Relaxed structures: Mo2SSe2Te

In Mo2SSe2Te, every Mo atom was replaced by Zr, Sn or Re. Each began in the structure of Mo2SSe2Te, and the atoms and the lattice relaxed within its symmetry.

Zr2SSe2Te (P3m1), held on the lattice of Mo2SSe2Te, relaxed in PBE+D3(BJ) (VASP):
{"group": "P3m1", "cell": {"a": 3.296, "c": 12.818}, "sites": [["S", "1a", 0, 0, 0.11], ["Se", "1a", 0, 0, 0.3773], ["Se", "1b", "1/3", "2/3", 0.9098], ["Te", "1b", "1/3", "2/3", 0.5964], ["Zr", "1a", 0, 0, 0.7724], ["Zr", "1b", "1/3", "2/3", 0.234]]}
